Relaxed structures: YZrGe

In YZrGe, every Zr atom was replaced by Ti or Hf. Each began in the structure of YZrGe, and the atoms and the lattice relaxed within its symmetry.

YZrGe (P4/nmm), relaxed in WC (GPAW):
{"group": "P4/nmm", "origin": 2, "cell": {"a": 4.134, "c": 7.857}, "sites": [["Ge", "2c", 0.25, 0.25, 0.263], ["Y", "2c", 0.25, 0.25, 0.6506], ["Zr", "2a", 0.25, 0.75, 0]]}

YZrGe (P4/nmm), relaxed in MS0 (VASP):
{"group": "P4/nmm", "origin": 2, "cell": {"a": 4.186, "c": 7.927}, "sites": [["Ge", "2c", 0.25, 0.25, 0.2646], ["Y", "2c", 0.25, 0.25, 0.6519], ["Zr", "2a", 0.25, 0.75, 0]]}

YZrGe (P4/nmm), relaxed in optB88-vdW (CP2K):
{"group": "P4/nmm", "origin": 2, "cell": {"a": 4.189, "c": 7.966}, "sites": [["Ge", "2c", 0.25, 0.25, 0.2667], ["Y", "2c", 0.25, 0.25, 0.6516], ["Zr", "2a", 0.25, 0.75, 0]]}

YTiGe (P4/nmm), relaxed in WC (GPAW):
{"group": "P4/nmm", "origin": 2, "cell": {"a": 4.013, "c": 7.589}, "sites": [["Ge", "2c", 0.25, 0.25, 0.2436], ["Ti", "2a", 0.25, 0.75, 0], ["Y", "2c", 0.25, 0.25, 0.656]]}

YTiGe (P4/nmm), relaxed in r2SCAN+SOC (our DFT code):
{"group": "P4/nmm", "origin": 2, "cell": {"a": 4.057, "c": 7.654}, "sites": [["Ge", "2c", 0.25, 0.25, 0.2429], ["Ti", "2a", 0.25, 0.75, 0], ["Y", "2c", 0.25, 0.25, 0.658]]}

YTiGe (P4/nmm), relaxed in MS0 (VASP):
{"group": "P4/nmm", "origin": 2, "cell": {"a": 4.057, "c": 7.65}, "sites": [["Ge", "2c", 0.25, 0.25, 0.2431], ["Ti", "2a", 0.25, 0.75, 0], ["Y", "2c", 0.25, 0.25, 0.657]]}

YTiGe (P4/nmm), relaxed in optB88-vdW (CP2K):
{"group": "P4/nmm", "origin": 2, "cell": {"a": 4.062, "c": 7.677}, "sites": [["Ge", "2c", 0.25, 0.25, 0.2458], ["Ti", "2a", 0.25, 0.75, 0], ["Y", "2c", 0.25, 0.25, 0.6567]]}

YHfGe (P4/nmm), relaxed in WC (GPAW):
{"group": "P4/nmm", "origin": 2, "cell": {"a": 4.133, "c": 7.796}, "sites": [["Ge", "2c", 0.25, 0.25, 0.2608], ["Hf", "2a", 0.25, 0.75, 0], ["Y", "2c", 0.25, 0.25, 0.6529]]}

YHfGe (P4/nmm), relaxed in MS0 (VASP):
{"group": "P4/nmm", "origin": 2, "cell": {"a": 4.155, "c": 7.872}, "sites": [["Ge", "2c", 0.25, 0.25, 0.2557], ["Hf", "2a", 0.25, 0.75, 0], ["Y", "2c", 0.25, 0.25, 0.6544]]}

YHfGe (P4/nmm), relaxed in optB88-vdW (CP2K):
{"group": "P4/nmm", "origin": 2, "cell": {"a": 4.181, "c": 7.888}, "sites": [["Ge", "2c", 0.25, 0.25, 0.2632], ["Hf", "2a", 0.25, 0.75, 0], ["Y", "2c", 0.25, 0.25, 0.6539]]}

YTiGe (P4/nmm), held on the lattice of YZrGe, relaxed in r2SCAN (our DFT code):
{"group": "P4/nmm", "origin": 2, "cell": {"a": 4.194, "c": 7.92}, "sites": [["Ge", "2c", 0.25, 0.25, 0.2366], ["Ti", "2a", 0.25, 0.75, 0], ["Y", "2c", 0.25, 0.25, 0.6659]]}

YTiGe (P4/nmm), held on the lattice of YZrGe, relaxed in PBEsol (our DFT code):
{"group": "P4/nmm", "origin": 2, "cell": {"a": 4.135, "c": 7.851}, "sites": [["Ge", "2c", 0.25, 0.25, 0.2363], ["Ti", "2a", 0.25, 0.75, 0], ["Y", "2c", 0.25, 0.25, 0.664]]}

YTiGe (P4/nmm), held on the lattice of YZrGe, relaxed in WC (GPAW):
{"group": "P4/nmm", "origin": 2, "cell": {"a": 4.134, "c": 7.857}, "sites": [["Ge", "2c", 0.25, 0.25, 0.237], ["Ti", "2a", 0.25, 0.75, 0], ["Y", "2c", 0.25, 0.25, 0.6633]]}

YTiGe (P4/nmm), held on the lattice of YZrGe, relaxed in r2SCAN+SOC (our DFT code):
{"group": "P4/nmm", "origin": 2, "cell": {"a": 4.194, "c": 7.92}, "sites": [["Ge", "2c", 0.25, 0.25, 0.2366], ["Ti", "2a", 0.25, 0.75, 0], ["Y", "2c", 0.25, 0.25, 0.6659]]}

YTiGe (P4/nmm), held on the lattice of YZrGe, relaxed in MS0 (VASP):
{"group": "P4/nmm", "origin": 2, "cell": {"a": 4.185, "c": 7.928}, "sites": [["Ge", "2c", 0.25, 0.25, 0.243], ["Ti", "2a", 0.25, 0.75, 0], ["Y", "2c", 0.25, 0.25, 0.664]]}

YTiGe (P4/nmm), held on the lattice of YZrGe, relaxed in HSE06 (our DFT code):
{"group": "P4/nmm", "origin": 2, "cell": {"a": 4.197, "c": 7.902}, "sites": [["Ge", "2c", 0.25, 0.25, 0.2339], ["Ti", "2a", 0.25, 0.75, 0], ["Y", "2c", 0.25, 0.25, 0.667]]}

YTiGe (P4/nmm), held on the lattice of YZrGe, relaxed in optB88-vdW (CP2K):
{"group": "P4/nmm", "origin": 2, "cell": {"a": 4.189, "c": 7.967}, "sites": [["Ge", "2c", 0.25, 0.25, 0.2402], ["Ti", "2a", 0.25, 0.75, 0], ["Y", "2c", 0.25, 0.25, 0.6645]]}
